Relaxed structures: NiMoP2

One point defect at a time was put into NiMoP2: P vacancy; Mo-on-P antisite; P-on-Mo antisite. The perfect cell has 32 atoms. Its lattice was held, and the atoms relaxed.

A neutral P vacancy in NiMoP2 (P63/mmc), 32-atom cell, relaxed in PBE:
{"group": "P3m1", "cell": {"a": 6.7, "c": 11.17}, "sites": [["Mo", "1b", "1/3", "2/3", 0.2505], ["Mo", "1b", "1/3", "2/3", 0.7464], ["Mo", "3d", 0.3305, 0.1653, 0.75], ["Mo", "3d", 0.3338, 0.1669, 0.2487], ["Ni", "1b", "1/3", "2/3", 0.0002], ["Ni", "1b", "1/3", "2/3", 0.4993], ["Ni", "3d", 0.3302, 0.1651, 0.9995], ["Ni", "3d", 0.3435, 0.1717, 0.5029], ["P", "1a", 0, 0, 0.122], ["P", "1c", "2/3", "1/3", 0.6173], ["P", "1c", "2/3", "1/3", 0.8871], ["P", "3d", 0.1642, 0.3285, 0.6075], ["P", "3d", 0.1677, 0.3353, 0.8867], ["P", "3d", 0.5012, 0.0024, 0.3881], ["P", "3d", 0.5023, 0.0047, 0.1131]]}

A neutral Mo-on-P antisite in NiMoP2 (P63/mmc), 32-atom cell, relaxed in PBE:
{"group": "P3m1", "cell": {"a": 6.7, "c": 11.17}, "sites": [["Mo", "1a", 0, 0, 0.3624], ["Mo", "1b", "1/3", "2/3", 0.2519], ["Mo", "1b", "1/3", "2/3", 0.747], ["Mo", "3d", 0.3294, 0.1647, 0.7523], ["Mo", "3d", 0.3735, 0.1868, 0.247], ["Ni", "1b", "1/3", "2/3", 0.5021], ["Ni", "1b", "1/3", "2/3", 0.9977], ["Ni", "3d", 0.3172, 0.1586, 0.0021], ["Ni", "3d", 0.3541, 0.177, 0.5048], ["P", "1a", 0, 0, 0.1362], ["P", "1c", "2/3", "1/3", 0.6252], ["P", "1c", "2/3", "1/3", 0.8919], ["P", "3d", 0.0013, 0.5006, 0.3928], ["P", "3d", 0.0025, 0.5013, 0.1035], ["P", "3d", 0.1627, 0.3254, 0.6065], ["P", "3d", 0.1673, 0.3345, 0.8864]]}

A neutral P-on-Mo antisite in NiMoP2 (P63/mmc), 32-atom cell, relaxed in PBE:
{"group": "Amm2", "cell": {"a": 11.17, "b": 6.7, "c": 11.605}, "sites": [["Mo", "2a", 0, 0, 0.4982], ["Mo", "2b", 0.5, 0, 0.4969], ["Mo", "2b", 0.5, 0, 0.996], ["Mo", "4d", 0, 0.247, 0.7542], ["Mo", "4e", 0.5, 0.2473, 0.7458], ["Ni", "4c", 0.2535, 0, 0.4964], ["Ni", "4c", 0.2564, 0, 0.9974], ["Ni", "8f", 0.2502, 0.2496, 0.7454], ["P", "2a", 0, 0, 0.0821], ["P", "4c", 0.1361, 0, 0.8392], ["P", "4c", 0.1386, 0, 0.335], ["P", "4c", 0.359, 0, 0.664], ["P", "4c", 0.3637, 0, 0.1629], ["P", "8f", 0.1367, 0.2492, 0.079], ["P", "8f", 0.3629, 0.2499, 0.4126]]}
